Relaxed structures: PdSe2

A uniaxial stress strained PdSe2 along [0001]. Positive strain is tensile. The atoms and the rest of the lattice relaxed, so that the only stress is the imposed one.

PdSe2 (P-3m1), relaxed in revTPSS (VASP):
{"group": "P-3m1", "cell": {"a": 3.756, "c": 4.867}, "sites": [["Pd", "1b", 0, 0, 0.5], ["Se", "2d", "1/3", "2/3", 0.7652]]}

PdSe2 (P-3m1), relaxed in HSE12s (our DFT code):
{"group": "P-3m1", "cell": {"a": 3.733, "c": 5.013}, "sites": [["Pd", "1b", 0, 0, 0.5], ["Se", "2d", "1/3", "2/3", 0.7542]]}

PdSe2 (P-3m1), -2.4% uniaxial strain along [0001], relaxed in r2SCAN (our DFT code):
{"group": "P-3m1", "cell": {"a": 3.774, "c": 4.911}, "sites": [["Pd", "1b", 0, 0, 0.5], ["Se", "2d", "1/3", "2/3", 0.7612]]}

PdSe2 (P-3m1), -2.4% uniaxial strain along [0001], relaxed in PBEsol (Quantum ESPRESSO):
{"group": "P-3m1", "cell": {"a": 3.779, "c": 4.601}, "sites": [["Pd", "1b", 0, 0, 0.5], ["Se", "2d", "1/3", "2/3", 0.7729]]}

PdSe2 (P-3m1), -2.4% uniaxial strain along [0001], relaxed in LDA (our DFT code):
{"group": "P-3m1", "cell": {"a": 3.749, "c": 4.556}, "sites": [["Pd", "1b", 0, 0, 0.5], ["Se", "2d", "1/3", "2/3", 0.7732]]}

PdSe2 (P-3m1), -2.4% uniaxial strain along [0001], relaxed in revTPSS (VASP):
{"group": "P-3m1", "cell": {"a": 3.778, "c": 4.75}, "sites": [["Pd", "1b", 0, 0, 0.5], ["Se", "2d", "1/3", "2/3", 0.7675]]}

PdSe2 (P-3m1), -2.4% uniaxial strain along [0001], relaxed in HSE06 (our DFT code):
{"group": "P-3m1", "cell": {"a": 3.755, "c": 4.889}, "sites": [["Pd", "1b", 0, 0, 0.5], ["Se", "2d", "1/3", "2/3", 0.7593]]}

PdSe2 (P-3m1), -2.4% uniaxial strain along [0001], relaxed in HSE12s (our DFT code):
{"group": "P-3m1", "cell": {"a": 3.746, "c": 4.887}, "sites": [["Pd", "1b", 0, 0, 0.5], ["Se", "2d", "1/3", "2/3", 0.7591]]}

PdSe2 (P-3m1), -1.2% uniaxial strain along [0001], relaxed in r2SCAN (our DFT code):
{"group": "P-3m1", "cell": {"a": 3.766, "c": 4.971}, "sites": [["Pd", "1b", 0, 0, 0.5], ["Se", "2d", "1/3", "2/3", 0.7594]]}

PdSe2 (P-3m1), -1.2% uniaxial strain along [0001], relaxed in PBEsol (Quantum ESPRESSO):
{"group": "P-3m1", "cell": {"a": 3.766, "c": 4.657}, "sites": [["Pd", "1b", 0, 0, 0.5], ["Se", "2d", "1/3", "2/3", 0.7724]]}

PdSe2 (P-3m1), -1.2% uniaxial strain along [0001], relaxed in LDA (our DFT code):
{"group": "P-3m1", "cell": {"a": 3.736, "c": 4.612}, "sites": [["Pd", "1b", 0, 0, 0.5], ["Se", "2d", "1/3", "2/3", 0.7728]]}

PdSe2 (P-3m1), -1.2% uniaxial strain along [0001], relaxed in revTPSS (VASP):
{"group": "P-3m1", "cell": {"a": 3.767, "c": 4.809}, "sites": [["Pd", "1b", 0, 0, 0.5], ["Se", "2d", "1/3", "2/3", 0.7664]]}

PdSe2 (P-3m1), -1.2% uniaxial strain along [0001], relaxed in HSE06 (our DFT code):
{"group": "P-3m1", "cell": {"a": 3.748, "c": 4.949}, "sites": [["Pd", "1b", 0, 0, 0.5], ["Se", "2d", "1/3", "2/3", 0.7571]]}

PdSe2 (P-3m1), -1.2% uniaxial strain along [0001], relaxed in HSE12s (our DFT code):
{"group": "P-3m1", "cell": {"a": 3.739, "c": 4.947}, "sites": [["Pd", "1b", 0, 0, 0.5], ["Se", "2d", "1/3", "2/3", 0.7568]]}

PdSe2 (P-3m1), +1.2% uniaxial strain along [0001], relaxed in r2SCAN (our DFT code):
{"group": "P-3m1", "cell": {"a": 3.751, "c": 5.092}, "sites": [["Pd", "1b", 0, 0, 0.5], ["Se", "2d", "1/3", "2/3", 0.7555]]}

PdSe2 (P-3m1), +1.2% uniaxial strain along [0001], relaxed in PBEsol (Quantum ESPRESSO):
{"group": "P-3m1", "cell": {"a": 3.743, "c": 4.77}, "sites": [["Pd", "1b", 0, 0, 0.5], ["Se", "2d", "1/3", "2/3", 0.7709]]}

PdSe2 (P-3m1), +1.2% uniaxial strain along [0001], relaxed in LDA (our DFT code):
{"group": "P-3m1", "cell": {"a": 3.713, "c": 4.724}, "sites": [["Pd", "1b", 0, 0, 0.5], ["Se", "2d", "1/3", "2/3", 0.7715]]}

PdSe2 (P-3m1), +1.2% uniaxial strain along [0001], relaxed in revTPSS (VASP):
{"group": "P-3m1", "cell": {"a": 3.746, "c": 4.926}, "sites": [["Pd", "1b", 0, 0, 0.5], ["Se", "2d", "1/3", "2/3", 0.7638]]}

PdSe2 (P-3m1), +1.2% uniaxial strain along [0001], relaxed in HSE06 (our DFT code):
{"group": "P-3m1", "cell": {"a": 3.737, "c": 5.07}, "sites": [["Pd", "1b", 0, 0, 0.5], ["Se", "2d", "1/3", "2/3", 0.7523]]}

PdSe2 (P-3m1), +1.2% uniaxial strain along [0001], relaxed in HSE12s (our DFT code):
{"group": "P-3m1", "cell": {"a": 3.727, "c": 5.067}, "sites": [["Pd", "1b", 0, 0, 0.5], ["Se", "2d", "1/3", "2/3", 0.7521]]}

PdSe2 (P-3m1), +2.4% uniaxial strain along [0001], relaxed in r2SCAN (our DFT code):
{"group": "P-3m1", "cell": {"a": 3.745, "c": 5.153}, "sites": [["Pd", "1b", 0, 0, 0.5], ["Se", "2d", "1/3", "2/3", 0.7533]]}

PdSe2 (P-3m1), +2.4% uniaxial strain along [0001], relaxed in PBEsol (Quantum ESPRESSO):
{"group": "P-3m1", "cell": {"a": 3.733, "c": 4.827}, "sites": [["Pd", "1b", 0, 0, 0.5], ["Se", "2d", "1/3", "2/3", 0.7698]]}

PdSe2 (P-3m1), +2.4% uniaxial strain along [0001], relaxed in LDA (our DFT code):
{"group": "P-3m1", "cell": {"a": 3.702, "c": 4.78}, "sites": [["Pd", "1b", 0, 0, 0.5], ["Se", "2d", "1/3", "2/3", 0.7706]]}

PdSe2 (P-3m1), +2.4% uniaxial strain along [0001], relaxed in revTPSS (VASP):
{"group": "P-3m1", "cell": {"a": 3.737, "c": 4.984}, "sites": [["Pd", "1b", 0, 0, 0.5], ["Se", "2d", "1/3", "2/3", 0.7622]]}

PdSe2 (P-3m1), +2.4% uniaxial strain along [0001], relaxed in HSE06 (our DFT code):
{"group": "P-3m1", "cell": {"a": 3.731, "c": 5.13}, "sites": [["Pd", "1b", 0, 0, 0.5], ["Se", "2d", "1/3", "2/3", 0.75]]}

PdSe2 (P-3m1), +2.4% uniaxial strain along [0001], relaxed in HSE12s (our DFT code):
{"group": "P-3m1", "cell": {"a": 3.722, "c": 5.127}, "sites": [["Pd", "1b", 0, 0, 0.5], ["Se", "2d", "1/3", "2/3", 0.7498]]}

PdSe2 (P-3m1), +2.4% uniaxial strain along [0001], other dimensions held, relaxed in r2SCAN (our DFT code):
{"group": "P-3m1", "cell": {"a": 3.758, "c": 5.153}, "sites": [["Pd", "1b", 0, 0, 0.5], ["Se", "2d", "1/3", "2/3", 0.752]]}

PdSe2 (P-3m1), +2.4% uniaxial strain along [0001], other dimensions held, relaxed in PBEsol (Quantum ESPRESSO):
{"group": "P-3m1", "cell": {"a": 3.754, "c": 4.827}, "sites": [["Pd", "1b", 0, 0, 0.5], ["Se", "2d", "1/3", "2/3", 0.7674]]}

PdSe2 (P-3m1), +2.4% uniaxial strain along [0001], other dimensions held, relaxed in LDA (our DFT code):
{"group": "P-3m1", "cell": {"a": 3.724, "c": 4.78}, "sites": [["Pd", "1b", 0, 0, 0.5], ["Se", "2d", "1/3", "2/3", 0.7682]]}

PdSe2 (P-3m1), +2.4% uniaxial strain along [0001], other dimensions held, relaxed in revTPSS (VASP):
{"group": "P-3m1", "cell": {"a": 3.756, "c": 4.984}, "sites": [["Pd", "1b", 0, 0, 0.5], ["Se", "2d", "1/3", "2/3", 0.7604]]}

PdSe2 (P-3m1), +2.4% uniaxial strain along [0001], other dimensions held, relaxed in HSE06 (our DFT code):
{"group": "P-3m1", "cell": {"a": 3.742, "c": 5.13}, "sites": [["Pd", "1b", 0, 0, 0.5], ["Se", "2d", "1/3", "2/3", 0.749]]}

PdSe2 (P-3m1), +2.4% uniaxial strain along [0001], other dimensions held, relaxed in HSE12s (our DFT code):
{"group": "P-3m1", "cell": {"a": 3.733, "c": 5.127}, "sites": [["Pd", "1b", 0, 0, 0.5], ["Se", "2d", "1/3", "2/3", 0.7488]]}
